Relaxed structures: Ba2NiF6

In Ba2NiF6, every Ba atom was replaced by Sr or Pb. Each began in the structure of Ba2NiF6, and the atoms and the lattice relaxed within its symmetry.

Ba2NiF6 (P-3m1), spin-polarized, relaxed in PBEsol+U (SIESTA):
{"group": "P-3m1", "cell": {"a": 5.693, "c": 4.444}, "sites": [["Ba", "2d", "1/3", "2/3", 0.2645], ["F", "6i", 0.1728, 0.3457, 0.765], ["Ni", "1a", 0, 0, 0]]}

Sr2NiF6 (P-3m1), spin-polarized, unstable to distortion according to a learned potential, relaxed in PBEsol+U (SIESTA):
{"group": "P-3m1", "cell": {"a": 5.568, "c": 4.129}, "sites": [["F", "6i", 0.1779, 0.3558, 0.7583], ["Ni", "1a", 0, 0, 0], ["Sr", "2d", "1/3", "2/3", 0.2615]]}

Pb2NiF6 (P-3m1), spin-polarized, unstable to distortion according to a learned potential, relaxed in PBEsol (our DFT code):
{"group": "P-3m1", "cell": {"a": 5.639, "c": 4.242}, "sites": [["F", "6i", 0.1752, 0.3504, 0.7639], ["Ni", "1a", 0, 0, 0], ["Pb", "2d", "1/3", "2/3", 0.2541]]}

Pb2NiF6 (P-3m1), spin-polarized, unstable to distortion according to a learned potential, relaxed in r2SCAN (our DFT code):
{"group": "P-3m1", "cell": {"a": 5.659, "c": 4.253}, "sites": [["F", "6i", 0.1748, 0.3496, 0.7619], ["Ni", "1a", 0, 0, 0], ["Pb", "2d", "1/3", "2/3", 0.2632]]}

Pb2NiF6 (P-3m1), spin-polarized, unstable to distortion according to a learned potential, relaxed in PBEsol+U (SIESTA):
{"group": "P-3m1", "cell": {"a": 5.618, "c": 4.225}, "sites": [["F", "6i", 0.176, 0.352, 0.761], ["Ni", "1a", 0, 0, 0], ["Pb", "2d", "1/3", "2/3", 0.2554]]}

Pb2NiF6 (P-3m1), held on the lattice of Ba2NiF6, spin-polarized, relaxed in HSE06 (our DFT code):
{"group": "P-3m1", "cell": {"a": 5.778, "c": 4.52}, "sites": [["F", "6i", 0.175, 0.3501, 0.7848], ["Ni", "1a", 0, 0, 0], ["Pb", "2d", "1/3", "2/3", 0.1973]]}

Pb2NiF6 (P-3m1), held on the lattice of Ba2NiF6, spin-polarized, relaxed in PBEsol (our DFT code):
{"group": "P-3m1", "cell": {"a": 5.692, "c": 4.486}, "sites": [["F", "6i", 0.1752, 0.3504, 0.7794], ["Ni", "1a", 0, 0, 0], ["Pb", "2d", "1/3", "2/3", 0.2102]]}

Pb2NiF6 (P-3m1), held on the lattice of Ba2NiF6, spin-polarized, relaxed in r2SCAN (our DFT code):
{"group": "P-3m1", "cell": {"a": 5.735, "c": 4.518}, "sites": [["F", "6i", 0.175, 0.35, 0.7814], ["Ni", "1a", 0, 0, 0], ["Pb", "2d", "1/3", "2/3", 0.2088]]}

Pb2NiF6 (P-3m1), held on the lattice of Ba2NiF6, spin-polarized, relaxed in PBEsol+U (SIESTA):
{"group": "P-3m1", "cell": {"a": 5.693, "c": 4.445}, "sites": [["F", "6i", 0.1758, 0.3516, 0.7737], ["Ni", "1a", 0, 0, 0], ["Pb", "2d", "1/3", "2/3", 0.2306]]}
